Relaxed structures: Pb2SnSe3

Films of Pb2SnSe3 with (11-20) faces were cut to different thicknesses. Each has the bulk's composition, and bare surfaces. Indices refer to the conventional cell of the ordered crystal (P-3m1). On the cubic axes of the simpler crystal in which Sn and Pb aren't told apart, (11-20) is of the type {110}. The in-plane lattice was held at the bulk's, and all atoms relaxed.

The (11-20) surface of Pb2SnSe3 (P-3m1), 4.3 Å film, relaxed in PBEsol:
12
Lattice="10.4916 0 0 0 7.4017 0 0 0 15.1335" pbc="T T F"
Pb 1.785 1.257 6.539
Pb 8.707 6.144 6.539
Sn 5.246 3.701 6.563
Se 6.916 1.21 6.791
Se 0 3.701 6.808
Se 3.576 6.192 6.791
Se 0 0 8.326
Se 3.576 2.491 8.343
Se 6.916 4.91 8.343
Sn 5.246 0 8.571
Pb 8.707 2.444 8.594
Pb 1.785 4.958 8.594

The (11-20) surface of Pb2SnSe3 (P-3m1), 6.4 Å film, relaxed in PBEsol:
18
Lattice="10.4916 0 0 0 7.4017 0 0 0 17.2669" pbc="T T F"
Se 0 3.701 6.549
Pb 1.728 1.314 6.623
Sn 5.246 3.701 6.636
Pb 8.764 6.088 6.623
Se 6.811 1.185 6.674
Se 3.681 6.217 6.674
Se 0 0 8.633
Sn 5.246 0 8.633
Pb 8.677 2.444 8.633
Se 3.575 2.457 8.633
Se 6.917 4.945 8.633
Pb 1.814 4.958 8.633
Se 6.811 1.185 10.593
Pb 1.728 1.314 10.644
Sn 5.246 3.701 10.631
Pb 8.764 6.088 10.644
Se 3.681 6.217 10.593
Se 0 3.701 10.718

The (11-20) surface of Pb2SnSe3 (P-3m1), 8.5 Å film, relaxed in PBEsol:
24
Lattice="10.4916 0 0 0 7.4017 0 0 0 19.4004" pbc="T T F"
Pb 1.771 1.239 6.54
Pb 8.721 6.163 6.54
Se 6.909 1.222 6.608
Se 0 3.701 6.562
Sn 5.246 3.701 6.611
Se 3.582 6.18 6.608
Se 0 0 8.404
Sn 5.246 0 8.422
Se 3.545 2.462 8.402
Pb 8.723 2.474 8.446
Pb 1.769 4.928 8.446
Se 6.946 4.94 8.402
Pb 1.769 1.227 10.954
Se 6.946 1.239 10.998
Se 0 3.701 10.997
Sn 5.246 3.701 10.978
Se 3.545 6.163 10.998
Pb 8.723 6.175 10.954
Se 0 0 12.838
Sn 5.246 0 12.789
Se 3.582 2.479 12.792
Se 6.909 4.923 12.792
Pb 8.721 2.462 12.861
Pb 1.771 4.94 12.861

The (11-20) surface of Pb2SnSe3 (P-3m1), 10.7 Å film, relaxed in PBEsol:
30
Lattice="10.4916 0 0 0 7.4017 0 0 0 21.5339" pbc="T T F"
Se 6.885 1.216 6.626
Pb 1.773 1.259 6.588
Se 0 3.701 6.554
Pb 8.718 6.143 6.588
Se 3.606 6.186 6.626
Sn 5.246 3.701 6.667
Se 0 0 8.515
Sn 5.246 0 8.532
Pb 8.716 2.465 8.543
Pb 1.776 4.937 8.543
Se 3.555 2.463 8.562
Se 6.937 4.938 8.562
Pb 1.764 1.224 10.767
Se 6.927 1.253 10.767
Se 0 3.701 10.767
Sn 5.246 3.701 10.767
Se 3.564 6.148 10.767
Pb 8.728 6.177 10.767
Se 0 0 13.019
Sn 5.246 0 13.002
Se 3.555 2.463 12.972
Pb 8.716 2.465 12.991
Pb 1.776 4.937 12.991
Se 6.937 4.938 12.972
Se 6.885 1.216 14.908
Pb 1.773 1.259 14.946
Sn 5.246 3.701 14.867
Pb 8.718 6.143 14.946
Se 3.606 6.186 14.908
Se 0 3.701 14.98
